Relaxed structures: PdAuSn8

In PdAuSn8, every Pd atom was replaced by Co, Ni or Ag. Each began in the structure of PdAuSn8, and the atoms and the lattice relaxed within its symmetry.

NiAuSn8 (C222), held on the lattice of PdAuSn8, relaxed in PBEsol:
{"group": "C222", "cell": {"a": 6.463, "b": 11.509, "c": 6.499}, "sites": [["Au", "2c", 0, 0.5, 0.5], ["Ni", "2a", 0, 0, 0], ["Sn", "8l", 0.1542, 0.1264, 0.6822], ["Sn", "8l", 0.1787, 0.3772, 0.1575]]}
